Relaxed structures: PtNi3

In PtNi3, the spins of the Ni atoms were started parallel, alternating in sign from one plane of Ni to the next, or absent. Indices refer to the conventional cell of the ordered crystal (C2/m). On the cubic axes of the simpler crystal in which Ni and Pt aren't told apart, (010) is of the type {110}. The atoms, the lattice and the sizes of the moments relaxed in each state.

PtNi3 (C2/m), spins ferromagnetic, relaxed in PBE (VASP):
{"group": "C2/m", "cell": {"a": 16.785, "b": 2.646, "c": 4.43, "beta": 94.08}, "sites": [["Ni", "2b", 0, 0.5, 0], ["Ni", "2c", 0, 0, 0.5], ["Ni", "4i", 0.1246, 0.5, 0.3736], ["Ni", "4i", 0.2485, 0, 0.2592], ["Pt", "4i", 0.1255, 0, 0.8731]]}

PtNi3 (C2/m), spins ferromagnetic, relaxed in RPBE (our DFT code):
{"group": "C2/m", "cell": {"a": 16.946, "b": 2.666, "c": 4.474, "beta": 94.21}, "sites": [["Ni", "2b", 0, 0.5, 0], ["Ni", "2c", 0, 0, 0.5], ["Ni", "4i", 0.1247, 0.5, 0.3738], ["Ni", "4i", 0.2487, 0, 0.259], ["Pt", "4i", 0.1254, 0, 0.8733]]}

PtNi3 (C2/m), spins ferromagnetic, relaxed in AM05 (SIESTA):
{"group": "C2/m", "cell": {"a": 16.475, "b": 2.606, "c": 4.35, "beta": 93.54}, "sites": [["Ni", "2b", 0, 0.5, 0], ["Ni", "2c", 0, 0, 0.5], ["Ni", "4i", 0.1241, 0.5, 0.3714], ["Ni", "4i", 0.2474, 0, 0.2595], ["Pt", "4i", 0.126, 0, 0.8705]]}

PtNi3 (C2/m), no spin, relaxed in PBE (VASP):
{"group": "C2/m", "cell": {"a": 16.715, "b": 2.648, "c": 4.408, "beta": 93.76}, "sites": [["Ni", "2b", 0, 0.5, 0], ["Ni", "2c", 0, 0, 0.5], ["Ni", "4i", 0.125, 0.5, 0.3734], ["Ni", "4i", 0.2484, 0, 0.2578], ["Pt", "4i", 0.1252, 0, 0.8725]]}

PtNi3 (C2/m), no spin, relaxed in RPBE (our DFT code):
{"group": "C2/m", "cell": {"a": 16.877, "b": 2.667, "c": 4.45, "beta": 93.89}, "sites": [["Ni", "2b", 0, 0.5, 0], ["Ni", "2c", 0, 0, 0.5], ["Ni", "4i", 0.125, 0.5, 0.3736], ["Ni", "4i", 0.2485, 0, 0.2575], ["Pt", "4i", 0.1252, 0, 0.8728]]}

PtNi3 (C2/m), no spin, relaxed in AM05 (SIESTA):
{"group": "C2/m", "cell": {"a": 16.42, "b": 2.609, "c": 4.332, "beta": 93.23}, "sites": [["Ni", "2b", 0, 0.5, 0], ["Ni", "2c", 0, 0, 0.5], ["Ni", "4i", 0.124, 0.5, 0.372], ["Ni", "4i", 0.2473, 0, 0.2588], ["Pt", "4i", 0.1259, 0, 0.8707]]}
